Trigonal GaInBN3 from first principles

This crystal was derived from GaAlBN3 (P3m1; itself made from BN by substitution) by replacing Al by In.

Method
PBE: plane-wave DFT (VASP), gave the structure
HSE06: hybrid DFT (VASP), at the PBE geometry
SevenNet-l3i5: machine-learned potential, relaxed for itself
r2SCAN: meta-GGA DFT (VASP), at the PBE geometry

Computing times, on virtual CPUs of a shared server
Method | k-points | One run
PBE (VASP) | 9×9×2 | 2.8 min on 1 CPU
r2SCAN (VASP) | 9×9×2 | 8.6 min on 1 CPU
HSE06 (VASP) | 5×5×1 | 7.9 min on 4 CPUs
SevenNet-l3i5 | n/a | under 1 s on 1 CPU
One run is the wall time to compute the 12-atom cell from scratch, at fixed geometry with those k-points, plus any analysis of its bands, orbitals and charges, which differs between methods.

A machine-learned potential finds that this structure, once disturbed, distorts and gains at least 264 meV per atom.

Properties
Band gap (eV): PBE gives 0.76, HSE06 gives 1.81, r2SCAN gives 1.04
Formation energy (eV/atom): PBE gives 0.003, SevenNet-l3i5 gives −0.049
Volume per atom (Å³): PBE gives 11.16, SevenNet-l3i5 gives 11.20
Harmonic-mean electron mass (m_e): PBE gives 0.166, r2SCAN gives 0.183
Harmonic-mean hole mass (m_e): PBE gives 0.40, r2SCAN gives 0.47

In PBE the gap is direct; the valence edge is mainly N p.

Stability
At 0 K, SevenNet-l3i5 finds it unstable, with imaginary vibration at the zone centre (down to 255i cm⁻¹).

Structure
The crystal is trigonal (P3m1). Its primitive cell in POSCAR format:
GaInBN3
1.0
3.1411 0 0
-1.5705 2.7202 0
0 0 15.6776
B N In Ga
2 6 2 2
Direct
0 0 0.3265
0 0 0.6566
0 0 0.2314
0.6667 0.3333 0.064
0 0 0.5627
0.6667 0.3333 0.3605
0 0 0.8617
0.6667 0.3333 0.691
0.6667 0.3333 0.4981
0 0 0.9981
0.6667 0.3333 0.1846
0.6667 0.3333 0.8148

In has 4 N at 2.08 to 2.16 Å; Ga has 4 N at 1.89 to 1.96 Å; B has 4 N at 1.47 to 1.89 Å.